NiZrO3 (R-3)

The starting structure is that of CoTiO3 (R-3), with Co replaced by Ni, and Ti replaced by Zr.

VASP relaxed the atoms and the lattice in PBE+U, with PBE PAW potentials (O, Ni_pv, Zr_sv), a 520 eV cutoff, Gaussian smearing of 0.05 eV, U = 6.2 eV on Ni d and 5×5×5 k-points along the computed cell's own vectors. r2SCAN was run once at that geometry, with no U, from the same starting spins. The spins are collinear and spin–orbit coupling is left out, so no moment has an orbital part. An atom's moment is the part within a sphere round it, so the atoms' moments needn't add up to the cell's. In a test, such moments on V to Ni lay typically 0.2 to 0.4 μB from measured ordered moments. In a test, a search of spin orders like the one below ended with antiparallel spins for three in four known antiferromagnets, and with parallel ones for seven in eight ferromagnets.

Computing times, on virtual CPUs of a shared Intel Xeon server
Method | k-points | Work | Runs | Total CPU time
PBE+U (VASP) | 5×5×5 | 1 cell of 20 atoms, relaxed | 6 | 94 min
r2SCAN (VASP) | 5×5×5 | 1 cell of 20 atoms, fixed geometry | 1 | 46 min
A total includes any relaxation, mostly from another method's geometry, and further runs for band edges, spin states, other properties or references, whose cells and meshes can differ.

The PBE+U formation energy is against the pure elements, each relaxed by the same method but with no U on Ni. It includes the fitted corrections of Wang et al. (2021) that the Materials Project uses: −0.687 eV for each O and −2.541 eV for each Ni. In a test on known compounds, such values lay typically 0.05 eV per atom from measured enthalpies, and over 0.18 in one case of ten. It doesn't show whether the crystal is stable against other compounds.

The crystal is trigonal (R-3). Its 20-atom cell in POSCAR format:
NiZrO3
1.0
-5.3581 0 0
2.6791 4.6403 0
0 -3.0935 -9.4076
O Ni Zr
12 4 4
Direct
0.0763 0.7534 0.1262
0.6771 0.0498 0.1262
0.3727 0.4491 0.1262
0.4237 0.2466 0.3738
0.8229 0.9502 0.3738
0.1273 0.5509 0.3738
0.5763 0.7534 0.6262
0.1771 0.0498 0.6262
0.8727 0.4491 0.6262
0.9237 0.2466 0.8738
0.3229 0.9502 0.8738
0.6273 0.5509 0.8738
0.6753 0.3505 0.0258
0.8247 0.6495 0.4742
0.1753 0.3505 0.5258
0.3247 0.6495 0.9742
0.5704 0.1408 0.7111
0.9296 0.8592 0.7889
0.0704 0.1408 0.2111
0.4296 0.8592 0.2889

Spin moments in μB, in the same order of atoms:
PBE+U: 0.04 0.04 0.04 −0.04 −0.04 −0.04 −0.04 −0.04 −0.04 0.04 0.04 0.04 1.79 −1.79 −1.79 1.79 −0.02 0.02 0.02 −0.02
r2SCAN: 0.07 0.07 0.07 −0.07 −0.07 −0.07 −0.07 −0.07 −0.07 0.07 0.07 0.07 1.68 −1.68 −1.68 1.68 −0.02 0.02 0.02 −0.02

Property | Method and value
Net spin moment of the 20-atom cell | PBE+U gives 0.00 μB, r2SCAN gives 0.00 μB
Formation energy | PBE+U gives −2.754 eV/atom
Volume | PBE+U gives 11.70 Å³ per atom

In PBE+U the state given has antiparallel spins that cancel, and a gap at the computed k-points. Its spins started with sizes of 3 μB on Ni. The cell was doubled to hold this order. The crystal was first relaxed from a start with parallel spins, and two other patterns of signs were then tried at that geometry. The lower lay 1 meV per atom of Ni below the first state, so it was relaxed in its turn and is the one given. The first had parallel spins, with a net moment of 8.00 μB for this cell. So small a difference leaves the true order open. The relaxation kept the symmetry of the atoms and their starting spins. Any distortions of under 0.02 Å were then averaged out.